Orthorhombic La2NiPtGe4 from first principles

This crystal was built from LaNiGe2 (Cmcm) by making a 1 + 1 superlattice of Ni and Pt (001) planes.

r2SCAN: meta-GGA DFT (our DFT code), gave the structure
HSE06: hybrid DFT (our DFT code), relaxed for itself
PBEsol: plane-wave DFT (our DFT code), relaxed for itself
SevenNet-l3i5: machine-learned potential, relaxed for itself

Computing times, on virtual CPUs of a shared AMD EPYC server
Method | k-points | One run
r2SCAN (our DFT code) | 9×9×9 | 3.5 min on 1 CPU
r2SCAN (GPAW) | 9×9×9 | not given
PBEsol (our DFT code) | 9×9×9 | 2.4 min on 1 CPU
mBEEF (VASP) | 9×9×9 | not given
r2SCAN (our DFT code, second run) | 9×9×9 | 2 min on 1 CPU
HSE06 (our DFT code) | 9×9×9 | 86 s on 16 CPUs
HSEsol (our DFT code) | 9×9×9 | 76 s on 16 CPUs
SevenNet-l3i5 | n/a | under 1 s on 1 CPU
One run is the wall time to compute the 8-atom cell from scratch, at fixed geometry with those k-points, plus any analysis of its bands, orbitals and charges, which differs between methods.

The properties listed below are for a state with no moment on Ni. HSE06 tends to make a metal's bands too wide and its moments too large, so a GGA is often nearer to measurement. The density of states is a broadened average over interpolated bands, and can be 20% or more from the value at the Fermi level itself.

data_La2NiPtGe4
_symmetry_space_group_name_H-M 'Amm2'
_symmetry_Int_Tables_number 38
_cell_length_a 4.332
_cell_length_b 4.37
_cell_length_c 17.116
_cell_angle_alpha 90
_cell_angle_beta 90
_cell_angle_gamma 90
loop_
_atom_site_label
_atom_site_fract_x
_atom_site_fract_y
_atom_site_fract_z
Pt1 0.5 0 0.3198
Ni1 0 0 0.6818
Ge1 0.5 0 0.4639
Ge2 0 0 0.5439
Ge3 0.5 0 0.7446
Ge4 0 0 0.2445
La1 0.5 0 0.1091
La2 0 0 0.8925

At 0 K, SevenNet-l3i5 finds no imaginary vibration in a supercell of 32 atoms.

Property | r2SCAN | HSE06 | PBEsol | SevenNet-l3i5
Formation energy (eV/atom) | −0.908 | −0.951 | −0.898 | −0.876
Volume per atom (Å³) | 20.26 | 20.09 | 19.72 | 20.63
Bulk modulus (GPa) | n/a | n/a | n/a | 86
Density of states within 0.4 eV of E_F (states/eV per atom) | 0.40 | 0.32 | 0.42 | n/a

It has no band gap in r2SCAN. It has none in HSE06 or HSEsol either.